Relaxed structures: FeSe2

One point defect at a time was put into FeSe2: Fe vacancy; Se-on-Fe antisite. The perfect cell has 24 atoms. Its lattice was held, and the atoms relaxed.

A neutral Se-on-Fe antisite in FeSe2 (Pnnm), 24-atom cell, spin-polarized, relaxed in r2SCAN (VASP):
{"group": "C2/m", "cell": {"a": 9.564, "b": 14.331, "c": 7.486, "beta": 129.71}, "sites": [["Fe", "2b", 0, 0.5, 0], ["Fe", "4g", 0, 0.2536, 0], ["Fe", "4h", 0, 0.1271, 0.5], ["Fe", "4h", 0, 0.374, 0.5], ["Se", "2a", 0, 0, 0], ["Se", "4i", 0.1885, 0.5, 0.6013], ["Se", "4i", 0.2052, 0, 0.6351], ["Se", "8j", 0.0754, 0.3762, 0.8678], ["Se", "8j", 0.0822, 0.1396, 0.8598], ["Se", "8j", 0.2093, 0.2501, 0.6312]]}

A neutral Se-on-Fe antisite in FeSe2 (Pnnm), 24-atom cell, spin-polarized, relaxed in PBEsol (GPAW):
{"group": "C2/m", "cell": {"a": 9.462, "b": 14.22, "c": 7.41, "beta": 129.68}, "sites": [["Fe", "2b", 0, 0.5, 0], ["Fe", "4g", 0, 0.2531, 0], ["Fe", "4h", 0, 0.1272, 0.5], ["Fe", "4h", 0, 0.3733, 0.5], ["Se", "2a", 0, 0, 0], ["Se", "4i", 0.1874, 0.5, 0.602], ["Se", "4i", 0.2038, 0, 0.6376], ["Se", "8j", 0.0721, 0.3761, 0.8653], ["Se", "8j", 0.0797, 0.1396, 0.8584], ["Se", "8j", 0.2086, 0.2501, 0.6332]]}
